Trigonal Eu3Tl4Si6 from first principles

The starting structure is that of Pr3Al4Si6 (P-3m1), with Pr replaced by Eu, and Al replaced by Tl.

VASP relaxed the atoms and the lattice in PBE+U, with PBE PAW potentials (Si, Eu, Tl_d), a 520 eV cutoff, Gaussian smearing of 0.1 eV, U = 6 eV on Eu f and 7×7×2 k-points along the computed cell's own vectors. The spins are collinear and spin–orbit coupling is left out, so no moment has an orbital part. An atom's moment is the part within a sphere round it, so the atoms' moments needn't add up to the cell's.

Computing times, on virtual CPUs of a shared Intel Xeon server
Method | k-points | Work | Runs | Total CPU time
PBE+U (VASP) | 7×7×2 | 1 cell of 13 atoms, relaxed | 8 | 170 h
A total includes any relaxation, mostly from another method's geometry, and further runs for band edges, spin states, other properties or references, whose cells and meshes can differ.

The PBE+U formation energy is against the pure elements, each relaxed by the same method, and has no fitted corrections. In a test on known compounds, such values lay typically 0.05 eV per atom from measured enthalpies, and over 0.18 in one case of ten. It doesn't show whether the crystal is stable against other compounds.

The crystal is trigonal (P-3m1). Its 13-atom cell in JSON:
{"lattice_angstrom": [[4.456, 0.0, 0.0], [-2.228, 3.859, 0.0], [0.0, 0.0, 19.6591]], "species": ["Si", "Si", "Si", "Si", "Si", "Si", "Eu", "Eu", "Eu", "Tl", "Tl", "Tl", "Tl"], "fractional": [[0.3333, 0.6667, 0.094], [0.6667, 0.3333, 0.5105], [0.3333, 0.6667, 0.4895], [0.3333, 0.6667, 0.7076], [0.6667, 0.3333, 0.906], [0.6667, 0.3333, 0.2924], [0.0, 0.0, 0.3896], [0.0, 0.0, 0.0], [0.0, 0.0, 0.6104], [0.3333, 0.6667, 0.2528], [0.6667, 0.3333, 0.1367], [0.3333, 0.6667, 0.8633], [0.6667, 0.3333, 0.7472]]}

Spin moments in μB, in the same order of atoms:
PBE+U: −0.02 −0.01 −0.01 −0.02 −0.02 −0.02 6.72 6.73 6.72 0.00 0.00 0.00 0.00

Property | Method and value
Net spin moment of the 13-atom cell | PBE+U gives 21.16 μB
Formation energy | PBE+U gives 0.009 eV/atom
Volume | PBE+U gives 26.00 Å³ per atom

In PBE+U the state given has parallel spins, and no gap or one of under 0.1 eV. Its spins started with sizes of 7 μB on Eu. The crystal was relaxed from a start with parallel spins. No other order was tried, so the true one is left open. The relaxation kept the symmetry of the atoms and their starting spins. Any distortions of under 0.02 Å were then averaged out.